KNbP2O8 (C2/c)

The starting structure is a calculated one from the Materials Cloud three-dimensional crystals database, as copied in the data set Massive Atomic Diversity.

r2SCAN: meta-GGA DFT (our DFT code), gave the structure
PBEsol: plane-wave DFT (our DFT code), relaxed for itself
SevenNet-0: machine-learned potential, relaxed for itself

Computing times, on virtual CPUs of a shared AMD EPYC server
Method | k-points | One run
r2SCAN (our DFT code) | 4×4×3 | 61 s on 1 CPU
r2SCAN (VASP) | 4×4×3 | not given
PBEsol (our DFT code) | 4×4×3 | 41 s on 1 CPU
LAK (VASP) | 4×4×3 | not given
MGGAC (VASP) | 4×4×3 | not given
HISS (our DFT code) | 2×2×2 | 64 s on 1 CPU
HSE06 (our DFT code) | 2×2×2 | 56 s on 1 CPU
SevenNet-0 | n/a | under 1 s on 1 CPU
One run is the wall time to compute the 24-atom cell from scratch, at fixed geometry with those k-points, plus any analysis of its bands, orbitals and charges, which differs between methods. Semilocal runs correct the energies, forces and stresses of HSE06 (our DFT code) for a coarse k-mesh, and a single run's time leaves them out.

The formation energy's elemental references include orthorhombic P.

Formation energy (eV/atom): r2SCAN gives −2.555, PBEsol gives −2.428, SevenNet-0 gives −2.361
Mean static permittivity: PBEsol gives 12.3
Mean electronic permittivity: PBEsol gives 3.51

At 0 K, PBEsol finds it unstable against strain.

Monoclinic, C2/c (No. 15), with a = 8.890 Å, b = 9.229 Å, c = 9.029 Å, β = 112.5°
O 8f (0.103, 0.355, 0.487), 8f (0.148, 0.496, 0.229), 8f (0.160, 0.193, 0.262), 8f (0.335, 0.462, 0.077)
P 8f (0.261, 0.066, 0.371)
K 4e (0, 0.242, 3/4)
Nb 4e (0, 0.344, 1/4)

Nb has 6 O at 1.97 to 1.98 Å; P has 4 O at 1.47 to 1.57 Å.